Relaxed structures: In5NP4

Films of In5NP4 with (11-20) faces were cut to different thicknesses. Each has the bulk's composition, and bare surfaces. Indices refer to the conventional cell of the ordered crystal (R3m). On the cubic axes of the simpler crystal in which N and P aren't told apart, (11-20) is of the type {110}. The in-plane lattice was held at the bulk's, and all atoms relaxed.

In5NP4 (R3m), relaxed in r2SCAN:
{"group": "R3m", "cell": {"a": 4.056, "c": 49.772}, "sites": [["In", "3a", 0, 0, 0.2064], ["In", "3a", 0, 0, 0.4002], ["In", "3a", 0, 0, 0.594], ["In", "3a", 0, 0, 0.8033], ["In", "3a", 0, 0, 0.9971], ["N", "3a", 0, 0, 0.25], ["P", "3a", 0, 0, 0.0482], ["P", "3a", 0, 0, 0.4513], ["P", "3a", 0, 0, 0.6453], ["P", "3a", 0, 0, 0.8543]]}

In5NP4 (R3m), relaxed in PBEsol:
{"group": "R3m", "cell": {"a": 4.035, "c": 49.595}, "sites": [["In", "3a", 0, 0, 0.2064], ["In", "3a", 0, 0, 0.4002], ["In", "3a", 0, 0, 0.5939], ["In", "3a", 0, 0, 0.8033], ["In", "3a", 0, 0, 0.9971], ["N", "3a", 0, 0, 0.2501], ["P", "3a", 0, 0, 0.0482], ["P", "3a", 0, 0, 0.4512], ["P", "3a", 0, 0, 0.6453], ["P", "3a", 0, 0, 0.8542]]}

In5NP4 (R3m), relaxed in r2SCAN+D3(BJ)-ATM:
{"group": "R3m", "cell": {"a": 4.041, "c": 49.616}, "sites": [["In", "3a", 0, 0, 0.0029], ["In", "3a", 0, 0, 0.1967], ["In", "3a", 0, 0, 0.406], ["In", "3a", 0, 0, 0.5998], ["In", "3a", 0, 0, 0.7936], ["N", "3a", 0, 0, 0.7499], ["P", "3a", 0, 0, 0.1457], ["P", "3a", 0, 0, 0.3547], ["P", "3a", 0, 0, 0.5488], ["P", "3a", 0, 0, 0.9518]]}

The (11-20) surface of In5NP4 (R3m), 4.0 Å film, relaxed in r2SCAN:
20
Lattice="16.7594 -0.0024 0 -0.9802 6.9549 0 0 0 15.0215" pbc="T T F"
P 8.739 2.919 6.15
P 1.873 3.86 6.149
P 4.812 6.886 6.147
P 15.6 0.882 6.236
In 6.562 2.127 7.146
In -0.345 3.11 7.088
In 2.623 6.076 7.113
In 13.373 0.349 7.279
N 11.615 5.387 7.282
In 9.609 4.905 7.416
In 10.099 1.428 7.606
N 12.105 1.909 7.741
In 12.883 3.827 7.745
In 3.113 2.599 7.909
In 6.072 5.605 7.876
In -0.834 6.587 7.935
P 15.11 4.359 8.787
P 2.363 0.383 8.873
P 5.302 3.409 8.874
P 8.248 6.396 8.872

The (11-20) surface of In5NP4 (R3m), 4.0 Å film, relaxed in PBEsol:
20
Lattice="16.6976 0.0006 0 -0.9753 6.9207 0 0 0 15.0215" pbc="T T F"
P 8.707 2.892 6.145
P 1.859 3.851 6.14
P 4.787 6.859 6.14
P 15.541 0.897 6.222
In -0.341 3.103 7.11
In 2.617 6.045 7.136
In 6.541 2.114 7.165
In 13.331 0.347 7.28
N 11.577 5.354 7.25
In 9.574 4.875 7.41
In 10.062 1.414 7.612
In 12.844 3.807 7.744
N 12.064 1.894 7.774
In 3.105 2.584 7.885
In 6.053 5.575 7.854
In -0.828 6.563 7.914
P 15.054 4.357 8.803
P 2.348 0.39 8.882
P 5.275 3.399 8.879
P 8.218 6.353 8.876

The (11-20) surface of In5NP4 (R3m), 4.0 Å film, relaxed in r2SCAN+D3(BJ)-ATM:
20
Lattice="16.7029 -0.0019 0 -0.9767 6.9299 0 0 0 15.0215" pbc="T T F"
P 8.704 2.915 6.141
P 1.872 3.841 6.14
P 4.796 6.862 6.138
P 15.556 0.868 6.227
In 6.534 2.125 7.143
In -0.34 3.094 7.082
In 2.613 6.055 7.109
In 13.332 0.351 7.274
N 11.574 5.368 7.276
In 9.57 4.893 7.417
In 10.058 1.428 7.606
N 12.063 1.903 7.747
In 12.844 3.816 7.749
In 3.101 2.59 7.913
In 6.045 5.59 7.879
In -0.829 6.559 7.941
P 15.068 4.333 8.795
P 2.361 0.376 8.882
P 5.284 3.397 8.884
P 8.216 6.38 8.882

The (11-20) surface of In5NP4 (R3m), 6.1 Å film, relaxed in r2SCAN:
30
Lattice="16.7594 -0.0024 0 -0.9802 6.9549 0 0 0 17.0393" pbc="T T F"
P 15.547 0.923 6.207
P 9.142 2.461 6.192
P 1.973 3.744 6.187
P 4.99 6.612 6.177
In 6.719 1.993 6.741
In -0.432 3.25 6.732
In 2.59 6.12 6.734
In 9.703 4.819 6.797
N 11.693 5.407 6.871
In 13.18 0.494 6.991
In 16.463 0.105 8.52
P 2.262 0.44 8.52
In 10.041 1.633 8.52
N 12.229 1.863 8.52
In 2.82 2.938 8.52
P 5.391 3.273 8.52
In 12.523 4.175 8.52
P 15.053 4.542 8.52
In 5.8 5.802 8.52
P 8.33 6.132 8.52
In 13.18 0.493 10.049
In 9.704 4.819 10.243
N 11.693 5.407 10.17
In 6.719 1.993 10.299
In -0.432 3.25 10.307
In 2.59 6.12 10.306
P 15.548 0.922 10.833
P 9.142 2.461 10.849
P 1.973 3.744 10.852
P 4.99 6.613 10.863

The (11-20) surface of In5NP4 (R3m), 6.1 Å film, relaxed in PBEsol:
30
Lattice="16.6976 0.0006 0 -0.9753 6.9207 0 0 0 17.0393" pbc="T T F"
P 15.496 0.919 6.203
P 9.111 2.436 6.194
P 1.975 3.721 6.185
P 4.973 6.575 6.177
In 6.696 1.98 6.765
In -0.422 3.234 6.756
In 9.665 4.787 6.818
In 2.582 6.089 6.756
N 11.656 5.374 6.858
In 13.138 0.491 7.003
In 16.39 0.128 8.519
P 2.243 0.45 8.519
In 10.001 1.634 8.521
N 12.187 1.864 8.521
In 2.801 2.942 8.519
P 5.363 3.268 8.52
In 12.474 4.158 8.521
P 14.996 4.535 8.52
In 5.765 5.792 8.52
P 8.294 6.106 8.521
In 13.138 0.491 10.038
In 9.665 4.787 10.223
N 11.656 5.373 10.183
In 6.696 1.981 10.275
In -0.421 3.234 10.283
In 2.581 6.089 10.282
P 15.496 0.919 10.835
P 9.111 2.436 10.847
P 1.976 3.721 10.854
P 4.972 6.576 10.863

The (11-20) surface of In5NP4 (R3m), 6.1 Å film, relaxed in r2SCAN+D3(BJ)-ATM:
30
Lattice="16.7029 -0.0019 0 -0.9767 6.9299 0 0 0 17.0393" pbc="T T F"
P 15.499 0.917 6.205
P 9.115 2.446 6.19
P 1.975 3.724 6.182
P 4.976 6.584 6.173
In 6.695 1.987 6.742
In -0.429 3.241 6.733
In 2.578 6.1 6.735
In 9.667 4.802 6.796
N 11.655 5.387 6.87
In 13.135 0.497 6.991
In 16.403 0.11 8.52
P 2.253 0.438 8.52
In 10.003 1.63 8.52
N 12.189 1.86 8.52
In 2.809 2.933 8.52
P 5.373 3.261 8.52
In 12.481 4.161 8.52
P 15.005 4.526 8.52
In 5.772 5.787 8.52
P 8.298 6.109 8.52
In 13.135 0.497 10.049
In 9.667 4.802 10.244
N 11.655 5.387 10.17
In 6.695 1.987 10.298
In -0.429 3.242 10.308
In 2.578 6.1 10.305
P 15.499 0.918 10.835
P 9.114 2.447 10.849
P 1.974 3.725 10.856
P 4.975 6.584 10.866

The (11-20) surface of In5NP4 (R3m), 8.1 Å film, relaxed in r2SCAN:
40
Lattice="16.7594 -0.0024 0 -0.9802 6.9549 0 0 0 19.057" pbc="T T F"
P 9.146 2.502 6.117
P 1.916 3.751 6.097
P 5.043 6.611 6.115
P 15.522 0.895 6.17
In 6.764 1.967 6.803
In -0.44 3.189 6.825
In 2.673 6.056 6.785
In 9.704 4.792 6.946
N 11.679 5.42 7.121
In 13.26 0.489 7.226
In 2.856 2.856 8.307
In 15.623 6.942 8.314
In 10.074 1.6 8.361
In 5.885 5.743 8.378
P 2.363 0.37 8.537
P 5.384 3.247 8.492
N 12.231 1.839 8.588
In 12.532 4.13 8.578
P 15.076 4.475 8.587
P 8.394 6.126 8.61
P 8.884 2.647 10.449
In 13.021 0.653 10.481
P 15.566 0.998 10.471
P 1.873 3.848 10.521
N 11.742 5.317 10.469
P 4.894 6.724 10.566
In 6.375 2.265 10.68
In 16.113 3.465 10.744
In 9.585 5.077 10.696
In 2.366 6.333 10.751
In 12.768 3.966 11.831
N 12.169 1.943 11.938
In 10.193 1.315 12.114
In -0.93 6.666 12.233
In 3.163 2.579 12.272
In 6.274 5.446 12.256
P 5.532 3.134 12.942
P 15.031 4.372 12.887
P 8.655 5.982 12.936
P 2.406 0.274 12.961

The (11-20) surface of In5NP4 (R3m), 8.1 Å film, relaxed in PBEsol:
40
Lattice="16.6976 0.0006 0 -0.9753 6.9207 0 0 0 19.057" pbc="T T F"
P 9.111 2.485 6.122
P 1.907 3.729 6.1
P 5.028 6.574 6.122
P 15.473 0.891 6.168
In 6.744 1.952 6.837
In 2.671 6.02 6.819
In -0.434 3.171 6.857
In 9.663 4.76 6.979
N 11.641 5.391 7.109
In 13.226 0.487 7.246
In 2.84 2.85 8.307
In 15.567 6.92 8.314
In 10.038 1.596 8.36
In 5.858 5.723 8.383
P 5.356 3.237 8.502
P 2.352 0.374 8.551
N 12.19 1.839 8.593
In 12.48 4.114 8.586
P 15.017 4.464 8.603
P 8.358 6.098 8.629
P 8.846 2.638 10.429
In 12.968 0.653 10.472
P 15.504 1.004 10.455
P 1.864 3.834 10.507
N 11.703 5.299 10.465
P 4.868 6.698 10.555
In 6.345 2.263 10.674
In 16.055 3.46 10.744
In 9.55 5.056 10.698
In 2.352 6.31 10.751
In 12.738 3.948 11.813
N 12.129 1.93 11.949
In 10.15 1.3 12.078
In 3.159 2.559 12.239
In 6.256 5.412 12.221
In -0.922 6.631 12.201
P 5.516 3.113 12.936
P 14.986 4.352 12.889
P 8.624 5.945 12.937
P 2.395 0.269 12.958

The (11-20) surface of In5NP4 (R3m), 8.1 Å film, relaxed in r2SCAN+D3(BJ)-ATM:
40
Lattice="16.7029 -0.0019 0 -0.9767 6.9299 0 0 0 19.057" pbc="T T F"
P 9.121 2.493 6.118
P 1.907 3.733 6.099
P 5.029 6.584 6.114
P 15.472 0.89 6.166
In 6.744 1.962 6.81
In -0.441 3.179 6.826
In 2.664 6.032 6.792
In 9.668 4.778 6.947
N 11.641 5.4 7.118
In 13.216 0.489 7.226
In 2.844 2.847 8.308
In 15.569 6.918 8.313
In 10.041 1.596 8.362
In 5.863 5.725 8.379
P 2.353 0.369 8.542
P 5.363 3.237 8.497
N 12.194 1.835 8.589
In 12.488 4.117 8.581
P 15.025 4.458 8.591
P 8.365 6.104 8.614
P 8.853 2.639 10.443
In 12.976 0.651 10.476
P 15.514 0.993 10.467
P 1.865 3.834 10.516
N 11.705 5.3 10.469
P 4.875 6.702 10.561
In 6.351 2.26 10.678
In 16.058 3.453 10.745
In 9.552 5.062 10.696
In 2.356 6.312 10.75
In 12.728 3.955 11.832
N 12.13 1.936 11.94
In 10.157 1.312 12.11
In 6.255 5.426 12.246
In -0.93 6.645 12.234
In 3.152 2.567 12.266
P 5.517 3.118 12.943
P 14.985 4.355 12.892
P 8.633 5.956 12.943
P 2.394 0.268 12.957
